Relaxed structures: Sb2AsS2

In Sb2AsS2, one Sb atom in 12 (3-fold site) was replaced by Ni, Zn or Mo. All runs used one cell of 30 atoms, in which the atoms and the lattice relaxed.

Ni substituting for Sb (3-fold site) in Sb2AsS2 (C2/m), 1 in 12, spin-polarized, relaxed in r2SCAN+rVV10:
30
Lattice="5.3226 5.9022 -0.1793 -5.3226 5.9022 0.1793 5.0019 0 11.2052" pbc="T T T"
S -1.332 2.055 0.927
S -1.474 5.902 0.879
S -1.332 9.75 0.927
Sb -3.932 5.902 1.102
Sb 1.638 4.016 1.258
Sb 1.638 7.789 1.258
S 1.619 1.972 2.888
S 1.619 9.832 2.888
S 2.266 5.902 3.093
Sb -1.315 3.944 3.813
Sb -1.315 7.86 3.813
Ni 4.171 5.902 4.192
As 3.677 3.951 5.405
As 3.677 7.854 5.405
As 6.357 5.902 5.488
As -1.832 5.902 5.586
As 1.259 3.961 5.716
As 1.259 7.843 5.716
Sb 6.12 3.907 7.319
Sb 6.12 7.898 7.319
Sb 0.969 5.902 7.555
S 3.259 1.934 8.189
S 3.259 9.871 8.189
S 3.315 5.902 8.281
Sb 8.812 5.902 9.712
Sb 3.57 3.915 10.173
S 6.462 5.902 10.218
Sb 3.57 7.89 10.173
S 1.139 3.873 10.477
S 1.139 7.931 10.477

Ni substituting for Sb (3-fold site) in Sb2AsS2 (C2/m), 1 in 12, spin-polarized, relaxed in rVV10:
30
Lattice="5.3977 6.0277 -0.1752 -5.3977 6.0277 0.1752 5.0865 0 11.3645" pbc="T T T"
S -1.329 2.088 0.937
S -1.473 6.028 0.903
S -1.329 9.967 0.937
Sb -3.979 6.028 1.152
Sb 1.673 4.103 1.28
Sb 1.673 7.952 1.28
S 1.626 2.02 2.938
S 1.626 10.036 2.938
S 2.297 6.028 3.178
Sb -1.325 4.027 3.835
Sb -1.325 8.028 3.835
Ni 4.215 6.028 4.272
As 3.74 4.033 5.479
As 3.74 8.022 5.479
As -1.841 6.028 5.649
As 6.428 6.028 5.57
As 1.263 4.045 5.794
As 1.263 8.011 5.794
Sb 6.232 3.99 7.454
Sb 6.232 8.065 7.454
Sb 0.987 6.028 7.678
S 3.347 1.975 8.285
S 3.347 10.081 8.285
S 3.392 6.028 8.384
Sb 8.942 6.028 9.862
Sb 3.622 3.997 10.301
S 6.54 6.028 10.337
Sb 3.622 8.058 10.301
S 6.546 2.076 10.438
S 6.546 9.979 10.438

Zn substituting for Sb (3-fold site) in Sb2AsS2 (C2/m), 1 in 12, relaxed in r2SCAN+rVV10:
30
Lattice="5.4218 5.9391 -0.1051 -5.4218 5.9391 0.1051 5.2517 0 11.3043" pbc="T T T"
S 3.909 3.959 0.817
S 3.909 7.92 0.817
S -1.499 5.939 0.911
Sb 1.488 3.973 1.121
Sb -3.917 5.939 1.146
Sb 1.488 7.906 1.121
S 1.646 5.939 2.836
S 1.697 1.98 2.945
S 1.697 9.898 2.945
Sb -1.332 3.946 3.758
Sb -1.332 7.932 3.758
Zn 3.505 5.939 4.138
As 3.923 3.94 5.453
As 3.923 7.938 5.453
As -1.545 5.939 5.569
As 6.895 5.939 5.665
As 1.524 3.939 5.819
As 1.524 7.939 5.819
Sb 6.591 3.979 7.487
Sb 6.591 7.899 7.487
Sb 1.227 5.939 7.606
S 3.599 5.939 8.349
S 3.554 1.962 8.377
S 3.554 9.917 8.377
Sb 9.169 5.939 10.112
Sb 3.771 3.942 10.202
Sb 3.771 7.937 10.202
S 1.349 3.994 10.448
S 6.748 5.939 10.38
S 1.349 7.884 10.448

Zn substituting for Sb (3-fold site) in Sb2AsS2 (C2/m), 1 in 12, relaxed in rVV10:
30
Lattice="5.4788 6.0533 -0.0876 -5.4788 6.0533 0.0876 5.3469 0 11.4904" pbc="T T T"
S 3.988 4.037 0.845
S 3.988 8.07 0.845
S -1.496 6.053 0.924
Sb 1.524 4.048 1.152
Sb -3.955 6.053 1.209
Sb 1.524 8.059 1.152
S 1.642 6.053 2.91
S 1.708 2.015 3.027
S 1.708 10.092 3.027
Sb -1.31 4.016 3.785
Sb -1.31 8.091 3.785
Zn 3.564 6.053 4.197
As 3.998 4.015 5.562
As -1.521 6.053 5.645
As 3.998 8.091 5.562
As 6.97 6.053 5.754
As 1.534 4.016 5.902
As 1.534 8.091 5.902
Sb 6.685 4.062 7.638
Sb 6.685 8.044 7.638
Sb 1.239 6.053 7.739
S 3.65 2.001 8.484
S 3.674 6.053 8.462
S 3.65 10.105 8.484
Sb 3.83 4.023 10.346
Sb 9.305 6.053 10.269
Sb 3.83 8.084 10.346
S 6.835 6.053 10.549
S 1.367 4.058 10.61
S 1.367 8.048 10.61

Mo substituting for Sb (3-fold site) in Sb2AsS2 (C2/m), 1 in 12, spin-polarized, relaxed in r2SCAN+rVV10:
30
Lattice="5.3933 5.9324 -0.1937 -5.3933 5.9324 0.1937 5.0414 0 10.9694" pbc="T T T"
S -1.464 5.932 0.933
Sb 1.405 3.954 1.149
S 3.867 4.183 1.141
S 3.867 7.682 1.141
Sb 1.405 7.911 1.149
Sb -3.875 5.932 1.209
S 1.662 1.919 2.888
S 1.561 5.932 2.933
S 1.662 9.946 2.888
Mo 3.89 5.932 3.122
Sb -1.283 3.96 3.782
Sb -1.283 7.905 3.782
As 3.795 4.147 5.092
As 3.795 7.718 5.092
As 6.707 5.932 5.356
As 1.389 3.965 5.582
As -1.645 5.932 5.579
As 1.389 7.899 5.582
Sb 6.326 3.956 7.131
Sb 6.326 7.909 7.131
Sb 0.919 5.932 7.342
S 3.359 1.956 8.148
S 3.421 5.932 8.131
S 3.359 9.909 8.148
Sb 8.923 5.932 9.806
Sb 3.602 3.991 9.863
Sb 3.602 7.874 9.863
S 6.511 5.932 10.082
S 1.215 3.875 10.248
S 1.215 7.99 10.248

Mo substituting for Sb (3-fold site) in Sb2AsS2 (C2/m), 1 in 12, spin-polarized, relaxed in rVV10:
30
Lattice="5.4751 6.0597 -0.1962 -5.4751 6.0597 0.1962 5.118 0 11.1167" pbc="T T T"
S -1.468 6.06 0.967
Sb 1.44 4.027 1.156
S 3.949 4.283 1.191
S 3.949 7.837 1.191
Sb 1.44 8.092 1.156
Sb -3.925 6.06 1.257
S 1.668 1.963 2.943
S 1.668 10.156 2.943
S 1.588 6.06 2.985
Mo 3.929 6.06 3.165
Sb -1.296 4.049 3.82
Sb -1.296 8.07 3.82
As 3.869 4.248 5.15
As 3.869 7.871 5.15
As 6.784 6.06 5.408
As 1.4 4.055 5.66
As -1.667 6.06 5.66
As 1.4 8.064 5.66
Sb 6.404 4.044 7.231
Sb 6.404 8.075 7.231
Sb 0.941 6.06 7.468
S 3.432 1.994 8.241
S 3.494 6.06 8.234
S 3.432 10.125 8.241
Sb 9.05 6.06 9.891
Sb 3.646 4.067 9.995
Sb 3.646 8.052 9.995
S 6.596 6.06 10.195
S 1.212 3.952 10.373
S 1.212 8.167 10.373
